Crystal record: C8H2Cl4O4 (C2/m)

This crystal was built from C8H2Br4O4 (C2/m) by replacing Br by Cl.

rVV10: plane-wave DFT (our DFT code), gave the structure
HSE06+D3(BJ): hybrid DFT (VASP), at the rVV10 geometry
SevenNet-0+D3(BJ): machine-learned potential, relaxed for itself

Computing times, on virtual CPUs of a shared AMD EPYC server
Method | k-points | One run
rVV10 (our DFT code) | 4×4×4 | 40 s on 1 CPU
HSEsol (VASP) | 2×2×2 | not given
HSE06+D3(BJ) (VASP) | 2×2×2 | not given
SevenNet-0+D3(BJ) | n/a | under 1 s on 1 CPU
One run is the wall time to compute the 18-atom cell from scratch, at fixed geometry with those k-points, plus any analysis of its bands, orbitals and charges, which differs between methods.

The formation energy's elemental references include diamond-cubic C.

Method | Band gap (eV) | Formation energy (eV/atom) | Volume per atom (Å³) | Harmonic-mean electron mass (m_e)
rVV10 | 3.36 | −0.545 | 14.00 | 2.120
HSE06+D3(BJ) | 4.51 | n/a | n/a | n/a
SevenNet-0+D3(BJ) | n/a | −0.538 | 15.24 | n/a

In rVV10 the gap is indirect; the valence edge is mainly Cl p and C p; the conduction edge is mainly C p. Local-orbital LDA in the program CP2K has no result, as its relaxation didn't settle in 14 steps. r2SCAN+D3(BJ) in our DFT code has no result, as its relaxation didn't settle in 14 steps.

At 0 K, rVV10 finds almost no stiffness against one strain.

data_C8H2Cl4O4
_symmetry_space_group_name_H-M 'C2/m'
_symmetry_Int_Tables_number 12
_cell_length_a 8.203
_cell_length_b 11.224
_cell_length_c 5.489
_cell_angle_alpha 90
_cell_angle_beta 94.07
_cell_angle_gamma 90
loop_
_atom_site_label
_atom_site_fract_x
_atom_site_fract_y
_atom_site_fract_z
H1 0.1064 0 0.3405
C1 0.0618 0.3919 0.0951
C2 0.627 0 0.1845
C3 0.2136 0 0.6604
O1 0.2227 0 0.42
O2 0.0862 0 0.7667
Cl1 0.1315 0.26 0.2288